K3NaCu2As2 (Pm)

K3NaCu2As2 was modelled from Na2CuAs (Cmcm) by replacing 75% of the Na by K in an ordered pattern.

How was it computed?
The geometry is from HSE06 (420 eV cutoff) under symmetry constraints. Values from r2SCAN, the machine-learned potential PET-OMat-S and r2SCAN+D3(BJ) follow a separate relaxation.

Computing times, on virtual CPUs of a shared AMD EPYC server
Method | k-points | One run
HSE06 | 4×4×4 | 2.1 min on 2 CPUs
r2SCAN | 5×5×5 | 1.7 min on 1 CPU
r2SCAN+D3(BJ) | 5×5×5 | 90 s on 1 CPU
PET-OMat-S | n/a | under 1 s on 1 CPU
One run is the wall time to compute the 8-atom cell from scratch, at fixed geometry with those k-points, plus any analysis of its bands, orbitals and charges, which differs between methods. Semilocal runs correct the energies, forces and stresses of HSE06 for a coarse k-mesh, and a single run's time leaves them out.

Where are the atoms?
data_K3NaCu2As2
_symmetry_space_group_name_H-M 'Pm'
_symmetry_Int_Tables_number 6
_cell_length_a 6.133
_cell_length_b 5.703
_cell_length_c 6.336
_cell_angle_alpha 90
_cell_angle_beta 104.16
_cell_angle_gamma 90
loop_
_atom_site_label
_atom_site_fract_x
_atom_site_fract_y
_atom_site_fract_z
K1 0.5345 0.5 0.1821
K2 0.4541 0 0.8099
K3 0.8108 0 0.4856
Na1 0.1627 0.5 0.4903
Cu1 0.0042 0.2467 0.0097
As1 0.7876 0.5 0.7508
As2 0.2418 0 0.2618

What does the calculation predict?
Property | HSE06 | r2SCAN | PET-OMat-S | r2SCAN+D3(BJ)
Band gap (eV) | 1.51 | 1.16 | n/a | 1.18
Formation energy (eV/atom) | −0.422 | −0.442 | −0.344 | −0.435
Volume per atom (Å³) | 26.86 | 26.17 | 26.91 | 25.22
Bulk modulus (GPa) | n/a | n/a | 20 | n/a
Harmonic-mean electron mass (m_e) | n/a | 0.342 | n/a | 0.344
Harmonic-mean hole mass (m_e) | n/a | 1.55 | n/a | 1.63
Shear modulus (GPa) | n/a | n/a | 11 | n/a

In HSE06 the gap is indirect.

What is known of its stability?
At 0 K, HSE06 finds no imaginary vibration at the zone centre. Its HSE06 energy of mixing from Na2CuAs and K2CuAs in the Cmcm structure is +17 meV/atom.